SrGe2SiS5 (Cm)

This crystal was modelled from PbGe2SiSe5 (Cm; itself made from Ge2Sb2Te5 by substitution) by replacing Se by S, then replacing Pb by Sr.

PBE: plane-wave DFT (VASP), gave the structure
HSE06@PBE: hybrid DFT (GPAW), at the PBE geometry
PET-OMat-S: machine-learned potential, relaxed for itself
r2SCAN: meta-GGA DFT (GPAW), at the PBE geometry

Computing times, on virtual CPUs of a shared server
Method | k-points | One run
PBE (VASP) | 6×6×4 | not given
r2SCAN (GPAW) | 6×6×4 | 14 min on 2 CPUs
HSE06@PBE (GPAW) | 3×3×2 | 84 s on 2 CPUs
PET-OMat-S | n/a | under 1 s on 1 CPU
One run is the wall time to compute the 9-atom cell from scratch, at fixed geometry with those k-points, plus any analysis of its bands, orbitals and charges, which differs between methods.

A machine-learned potential finds that this structure, once disturbed, distorts and gains at least 119 meV per atom. The HSE06@PBE k-mesh misses a band edge, which was reached by a step of 0.48 eV along the PBE bands. The formation energy's elemental references include the S8 molecule. In PBE, the valence edge lies off the points of symmetry and was only roughly located, which at times puts the hole mass 10% or more off.

The crystal is monoclinic (Cm). Its primitive cell in extended XYZ format, in Å:
9
Lattice="6.1364 -2.7112 -0.0562 6.1364 2.7112 -0.0562 -6.1872 0 6.2498" pbc="T T T"
Si -1.232 0 2.414
Ge 5.93 0 -0.005
Ge 2.41 0 1.291
S 0.931 0 3.233
S -1.983 0 4.526
S 11.875 0 0.221
S 8.942 0 1.515
S 4.818 0 2.162
Sr 7.419 0 4.104

Sr has 5 S at 2.89 to 3.00 Å; Si has 6 S at 2.24 to 2.72 Å.

Property | Method and value
Band gap (eV) | PBE gives 0.85, HSE06@PBE gives 1.51, r2SCAN gives 1.04
Formation energy (eV/atom) | PBE gives −0.606, PET-OMat-S gives −0.615
Volume per atom (Å³) | PBE gives 22.90, PET-OMat-S gives 22.93
Harmonic-mean electron mass (m_e) | PBE gives 1.489
Harmonic-mean hole mass (m_e) | PBE gives 0.70

In PBE the gap is indirect; the valence edge is mainly S p; the conduction edge is mainly S p and Si s.

At 0 K, PET-OMat-S finds it unstable, with imaginary vibration at the zone centre (down to 287i cm⁻¹).